Magnetic moments of Na6Mn7O14 (R-3)

The starting structure is that of Na6Ni7O14 (R-3), with Ni replaced by Mn.

Method
VASP relaxed the atoms and the lattice in PBE+U, with PBE PAW potentials (O, Na_pv, Mn_pv), a 520 eV cutoff, Gaussian smearing of 0.05 eV, U = 3.9 eV on Mn d and 4×4×4 k-points along the computed cell's own vectors. r2SCAN was run once at that geometry, with no U, from the same starting spins. The spins are collinear and spin–orbit coupling is left out, so no moment has an orbital part. An atom's moment is the part within a sphere round it, so the atoms' moments needn't add up to the cell's. In a test, such moments on V to Ni lay typically 0.2 to 0.4 μB from measured ordered moments. In a test, a search of spin orders like the one below ended with antiparallel spins for three in four known antiferromagnets, and with parallel ones for seven in eight ferromagnets.

Computing times, on virtual CPUs of a shared server
Method | k-points | Work | Runs | Total CPU time
PBE+U (VASP) | 4×4×4 | 1 cell of 27 atoms, relaxed | 4 | 2.7 h
r2SCAN (VASP) | 4×4×4 | 1 cell of 27 atoms, fixed geometry | 1 | 56 min
A total includes any relaxation, mostly from another method's geometry, and further runs for band edges, spin states, other properties or references, whose cells and meshes can differ.

The PBE+U formation energy is against the pure elements, each relaxed by the same method but with no U on Mn. It includes the fitted corrections of Wang et al. (2021) that the Materials Project uses: −0.687 eV for each O and −1.668 eV for each Mn. In a test on known compounds, such values lay typically 0.05 eV per atom from measured enthalpies, and over 0.18 in one case of ten. It doesn't show whether the crystal is stable against other compounds.

Structure
The crystal is trigonal (R-3). Its 27-atom cell in extended XYZ format, in Å:
27
Lattice="4.0607 2.3445 5.4199 -4.0607 2.3445 5.4199 0 -4.6889 5.4199" pbc="T T T"
O -3.338 -0.549 9.149
O -1.193 -3.166 7.111
O -0.669 -1.495 9.227
O -1.629 -0.168 7.033
O 0 0 12.587
O 0.96 -1.327 7.033
O -0.96 1.327 9.227
O -2.145 2.616 7.111
O 2.145 -2.616 9.149
O 0 0 3.673
O 0.669 1.495 7.033
O 1.629 0.168 9.227
O 1.193 3.166 9.149
O 3.338 0.549 7.111
Na -0.593 -1.734 5.358
Na -1.799 -0.353 10.902
Na -1.205 1.381 5.358
Na 1.205 -1.381 10.902
Na 1.799 0.353 5.358
Na 0.593 1.734 10.902
Mn -2.326 -1.945 8.196
Mn 0.521 -2.987 8.064
Mn -2.848 1.042 8.064
Mn 0 0 8.13
Mn 2.848 -1.042 8.196
Mn -0.521 2.987 8.196
Mn 2.326 1.945 8.064

Spin moments in μB, in the same order of atoms:
PBE+U: −0.04 −0.04 −0.02 −0.02 −0.06 −0.02 −0.02 −0.04 −0.04 −0.06 −0.02 −0.02 −0.04 −0.04 0.00 0.00 0.00 0.00 0.00 0.00 3.92 3.92 3.92 3.26 3.92 3.92 3.92
r2SCAN: 0.02 0.02 0.05 0.05 −0.01 0.05 0.05 0.02 0.02 −0.01 0.05 0.05 0.02 0.02 0.00 0.00 0.00 0.00 0.00 0.00 3.78 3.78 3.78 3.05 3.78 3.78 3.78

Results
Net spin moment of the 27-atom cell: PBE+U gives 27.00 μB, r2SCAN gives 26.99 μB
Formation energy: PBE+U gives −1.990 eV/atom
Volume: PBE+U gives 11.47 Å³ per atom

In PBE+U the state given has parallel spins, and a gap at the computed k-points. Its spins started with sizes of 5 μB on Mn. The crystal was first relaxed from a start with parallel spins, and two other patterns of signs were then tried at that geometry. The first state is the one given. The nearest other had antiparallel spins that don't cancel, with a net moment of 3.00 μB for this cell, and lay 22 meV per atom of Mn above it. An order that wasn't tried may lie lower. The relaxation kept the symmetry of the atoms and their starting spins. Any distortions of under 0.02 Å were then averaged out.